Crystal record: Ag2CdVS3Te (Cm)

Ag2CdVS3Te was built from Ag2CdSnS3Te (Cm) by replacing Sn by V.

The geometry is from r2SCAN (our DFT code, 500 eV cutoff) under symmetry constraints. Single-point runs followed with PBEsol+SOC (VASP). Values from PBEsol (our DFT code) and the machine-learned potential SevenNet-l3i5 follow a separate relaxation.

Computing times, on virtual CPUs of a shared AMD EPYC server
Method | k-points | One run
r2SCAN (our DFT code) | 7×7×6 | 2.7 min on 4 CPUs
r2SCAN (VASP) | 7×7×6 | not given
PBEsol (our DFT code) | 7×7×6 | 2.8 min on 2 CPUs
PBEsol+SOC (VASP) | 7×7×6 | not given
r2SCAN (our DFT code, second run) | 7×7×6 | 3 min on 2 CPUs
HSE06 (our DFT code) | 7×7×6 | 2.9 min on 16 CPUs
HSE03 (our DFT code) | 7×7×6 | 2.6 min on 16 CPUs
SevenNet-l3i5 | n/a | under 1 s on 1 CPU
PBEsol+DMFT (w2dynamics) | 6×6×6 | not given
One run is the wall time to compute the 8-atom cell from scratch, at fixed geometry with those k-points, plus any analysis of its bands, orbitals and charges, which differs between methods. DMFT's k-points and times are for primitive cells, which can have fewer atoms, and one run covers its bands and all the iterations of its loop.

r2SCAN tends to overstate a metal's moments. The formation energy's elemental references include the S8 molecule. The density of states is a broadened average over interpolated bands, and can be 20% or more from the value at the Fermi level itself. Bulk Ag2CdVS3Te was computed with parallel spins. At its relaxed geometry under PBEsol, the lower of two antiparallel starts ends within 15 meV per magnetic atom, so the true order is left open.

Property | r2SCAN | PBEsol | PBEsol+SOC | SevenNet-l3i5
Formation energy (eV/atom) | −0.521 | −0.349 | n/a | −0.389
Spin moment per atom (μB) | 0.13 | 0.12 | 0.13 | n/a
Volume per atom (Å³) | 24.62 | 23.57 | n/a | 25.34
Bulk modulus (GPa) | n/a | n/a | n/a | 43
Density of states at E_F (states/eV per atom) | 0.23 | 0.36 | 0.36 | n/a

It has no band gap in r2SCAN. Dynamical mean-field theory (PBEsol+DMFT in w2dynamics; U = 4.9 eV and J = 0.64 eV on V d; a static U of 3 eV on S p and 2 eV on Te p) describes the paramagnet at 600 K. Such results depend on U and J, and some true Mott insulators stay metals. The paramagnet is a metal whose quasiparticles are damped, so its mass enhancement is rough. It has a mass enhancement of 2.3 and unscreened d moments of up to 1.2 μB.

At 0 K, SevenNet-l3i5 finds no imaginary vibration in a supercell of 64 atoms.

data_Ag2CdVS3Te
_symmetry_space_group_name_H-M 'Cm'
_symmetry_Int_Tables_number 8
_cell_length_a 8.341
_cell_length_b 8.057
_cell_length_c 7.152
_cell_angle_alpha 90
_cell_angle_beta 124.98
_cell_angle_gamma 90
loop_
_atom_site_label
_atom_site_fract_x
_atom_site_fract_y
_atom_site_fract_z
S1 0.1295 0 0.3177
S2 0.1323 0.232 0.7591
Ag1 0.0002 0.2089 0.9986
Cd1 0.498 0 0.5162
V1 0.0356 0 0.5535
Te1 0.6583 0 0.2647